Crystal record: Ca4MgCdP2As2 (Cm)

Ca4MgCdP2As2 was modelled from Ca2MgPAs (Cmc21) by replacing 50% of the Mg by Cd in an ordered pattern.

VASP relaxed the cell in r2SCAN, with PBE PAW potentials (Mg, P, Ca_sv, As, Cd), a 450 eV cutoff, Gaussian smearing of 0.02 eV. That geometry also served for the hybrid HSE06 (VASP). A copy was also relaxed with PBEsol (VASP).

Computing times, on virtual CPUs of a shared Intel Xeon server
Method | k-points | One run
r2SCAN (VASP) | 6×4×6 | not given
PBEsol (VASP) | 6×4×6 | not given
GLLB-SC (GPAW) | 6×4×6 | 9 min on 2 CPUs
TASK (GPAW) | 6×4×6 | 8.3 min on 6 CPUs
DD-r2SCANH (VASP) | 3×2×3 | not given
HSE06 (VASP) | 4×2×4 | not given
One run is the wall time to compute the 10-atom cell from scratch, at fixed geometry with those k-points, plus any analysis of its bands, orbitals and charges, which differs between methods. One run of DD-r2SCANH (VASP) leaves out the run for its permittivity. Semilocal runs correct the energies, forces and stresses of HSE06 (VASP) for a coarse k-mesh, and a single run's time leaves them out.

The formation energy's elemental references include orthorhombic P. The HSE06 k-mesh is coarse, which can put its gap about 0.05 eV off.

The crystal is monoclinic (Cm). Its primitive cell in extended XYZ format, in Å:
10
Lattice="4.2311 0 0 0 -0.0134 7.2727 2.1156 -8.0186 0.0147" pbc="T T T"
Cd 2.116 -1.585 4.789
Mg 4.231 -6.428 1.185
P 2.116 -5.206 1.836
P 4.231 -2.889 5.491
Ca 2.116 -7.421 3.658
Ca 4.231 -0.63 7.251
Ca 2.116 -4.739 6.211
Ca 4.231 -3.285 2.57
As 2.116 -1.003 2.095
As 4.231 -6.981 5.81

At 0 K, PBEsol finds no imaginary vibration at the zone centre.

Band gap (eV): r2SCAN gives 1.65, HSE06 gives 2.02, PBEsol gives 1.20
Formation energy (eV/atom): r2SCAN gives −1.180, PBEsol gives −1.011
Volume per atom (Å³): r2SCAN gives 24.67, PBEsol gives 23.95
Mean static permittivity: PBEsol gives 16.9
Bulk modulus (GPa): r2SCAN gives 51, PBEsol gives 51

In r2SCAN the gap is indirect; the valence edge is mainly As p and P p; the conduction edge is mainly Ca d. GLLB-SC in the program GPAW disagrees on the band gap, giving 2.58 eV.